Relaxed structures: InGaSe2

A uniaxial stress strained InGaSe2 along [100]. Positive strain is tensile. Indices refer to the conventional cell of the ordered crystal (I4/mcm). The atoms and the rest of the lattice relaxed, so that the only stress is the imposed one.

InGaSe2 (I4/mcm), unstable to distortion according to a learned potential, relaxed in LDA (Quantum ESPRESSO):
{"group": "I4/mcm", "cell": {"a": 7.782, "c": 6.21}, "sites": [["Ga", "4b", 0, 0.5, 0.25], ["In", "4a", 0, 0, 0.25], ["Se", "8h", 0.1686, 0.3314, 0.5]]}

InGaSe2 (I4/mcm), +0.8% uniaxial strain along [100], relaxed in LDA (Quantum ESPRESSO):
{"group": "Ibam", "cell": {"a": 7.765, "b": 7.84, "c": 6.202}, "sites": [["Ga", "4b", 0, 0.5, 0.25], ["In", "4a", 0, 0, 0.25], ["Se", "8j", 0.1684, 0.3318, 0.5]]}

InGaSe2 (I4/mcm), +1.6% uniaxial strain along [100], relaxed in LDA (Quantum ESPRESSO):
{"group": "Ibam", "cell": {"a": 7.746, "b": 7.903, "c": 6.193}, "sites": [["Ga", "4b", 0, 0.5, 0.25], ["In", "4a", 0, 0, 0.25], ["Se", "8j", 0.1682, 0.3323, 0.5]]}

InGaSe2 (I4/mcm), +2.4% uniaxial strain along [100], relaxed in LDA (Quantum ESPRESSO):
{"group": "Ibam", "cell": {"a": 7.729, "b": 7.965, "c": 6.186}, "sites": [["Ga", "4b", 0, 0.5, 0.25], ["In", "4a", 0, 0, 0.25], ["Se", "8j", 0.168, 0.3328, 0.5]]}

InGaSe2 (I4/mcm), +2.4% uniaxial strain along [100], other dimensions held, relaxed in LDA (Quantum ESPRESSO):
{"group": "Ibam", "cell": {"a": 7.778, "b": 7.965, "c": 6.208}, "sites": [["Ga", "4b", 0, 0.5, 0.25], ["In", "4a", 0, 0, 0.25], ["Se", "8j", 0.1673, 0.3334, 0.5]]}
